Relaxed structures: BaAgAlGe2

One point defect at a time was put into BaAgAlGe2: Ge-on-Al antisite; Al-on-Ag antisite. The perfect cell has 25 atoms. Its lattice was held, and the atoms relaxed.

BaAgAlGe2 (I-4m2), relaxed in PBEsol:
{"group": "I-4m2", "cell": {"a": 4.5, "c": 10.839}, "sites": [["Ag", "2d", 0, 0.5, 0.75], ["Al", "2c", 0, 0.5, 0.25], ["Ba", "2a", 0, 0, 0], ["Ge", "4e", 0, 0, 0.3803]]}

A neutral Ge-on-Al antisite in BaAgAlGe2 (I-4m2), 25-atom cell, relaxed in r2SCAN:
{"group": "I-4", "cell": {"a": 10.192, "c": 10.92}, "sites": [["Ag", "2d", 0, 0.5, 0.75], ["Ag", "8g", 0.1031, 0.1978, 0.2523], ["Al", "8g", 0.0884, 0.205, 0.7506], ["Ba", "2a", 0, 0, 0], ["Ba", "8g", 0.0987, 0.6962, 0.4918], ["Ge", "2c", 0, 0.5, 0.25], ["Ge", "4e", 0, 0, 0.3808], ["Ge", "8g", 0.1056, 0.6978, 0.8829], ["Ge", "8g", 0.1063, 0.7141, 0.1223]]}

A neutral Ge-on-Al antisite in BaAgAlGe2 (I-4m2), 25-atom cell, relaxed in PBEsol:
{"group": "I-4", "cell": {"a": 10.062, "c": 10.839}, "sites": [["Ag", "2d", 0, 0.5, 0.75], ["Ag", "8g", 0.104, 0.1972, 0.252], ["Al", "8g", 0.0884, 0.2058, 0.7501], ["Ba", "2a", 0, 0, 0], ["Ba", "8g", 0.099, 0.6967, 0.4922], ["Ge", "2c", 0, 0.5, 0.25], ["Ge", "4e", 0, 0, 0.3809], ["Ge", "8g", 0.105, 0.7131, 0.1233], ["Ge", "8g", 0.105, 0.6974, 0.8843]]}

A neutral Al-on-Ag antisite in BaAgAlGe2 (I-4m2), 25-atom cell, relaxed in r2SCAN:
{"group": "I-4", "cell": {"a": 10.192, "c": 10.92}, "sites": [["Ag", "8g", 0.117, 0.1982, 0.255], ["Al", "2c", 0, 0.5, 0.25], ["Al", "2d", 0, 0.5, 0.75], ["Al", "8g", 0.0977, 0.2016, 0.7512], ["Ba", "2a", 0, 0, 0], ["Ba", "8g", 0.1011, 0.7032, 0.4938], ["Ge", "4e", 0, 0, 0.3777], ["Ge", "8g", 0.09, 0.7056, 0.1231], ["Ge", "8g", 0.095, 0.6875, 0.8795]]}

A neutral Al-on-Ag antisite in BaAgAlGe2 (I-4m2), 25-atom cell, relaxed in PBEsol:
{"group": "I-4", "cell": {"a": 10.062, "c": 10.839}, "sites": [["Ag", "8g", 0.1146, 0.1979, 0.2542], ["Al", "2c", 0, 0.5, 0.25], ["Al", "2d", 0, 0.5, 0.75], ["Al", "8g", 0.0976, 0.2017, 0.7504], ["Ba", "2a", 0, 0, 0], ["Ba", "8g", 0.1006, 0.7022, 0.4946], ["Ge", "4e", 0, 0, 0.379], ["Ge", "8g", 0.0914, 0.7057, 0.1231], ["Ge", "8g", 0.0962, 0.6899, 0.8815]]}
